La2MoSbSe2 (P-4m2)

La2MoSbSe2 was built from La2MoSbTe2 (P-4m2; itself made from LaSbTe by substitution) by replacing Te by Se.

How was it computed?
The geometry is from PBE (VASP, 450 eV cutoff) under symmetry constraints. Values from the machine-learned potential MACE-MPA-0 follow a separate relaxation.

Computing times, on virtual CPUs of a shared server
Method | k-points | One run
PBE (VASP) | 9×9×4 | 5.3 min on 1 CPU
MACE-MPA-0 | n/a | under 1 s on 1 CPU
One run is the wall time to compute the 6-atom cell from scratch, at fixed geometry with those k-points, plus any analysis of its bands, orbitals and charges, which differs between methods.

A machine-learned potential finds that this structure, once disturbed, distorts and gains at least 41 meV per atom. The density of states is a broadened average over interpolated bands, and can be 20% or more from the value at the Fermi level itself.

Where are the atoms?
The crystal is tetragonal, P-4m2 (No. 115), with a = 4.061 Å, c = 9.657 Å. Its sites are Mo 1b (1/2, 1/2, 0); Sb 1a (0, 0, 0); Se 2g (0, 1/2, 0.378); La 2g (1/2, 0, 0.291).

What is known of its stability?
At 0 K, MACE-MPA-0 finds almost no stiffness against one strain.

What does the calculation predict?
Formation energy (eV/atom): PBE gives −0.925, MACE-MPA-0 gives −1.019
Volume per atom (Å³): PBE gives 26.54, MACE-MPA-0 gives 26.68
Density of states at E_F (states/eV per atom): PBE gives 0.82

It has no band gap in PBE, and the states at the Fermi level are mainly Mo d. PBE in the program GPAW has no result, as it didn't converge within the allowed steps. LDA in the program GPAW has no result, as it didn't converge within the allowed steps.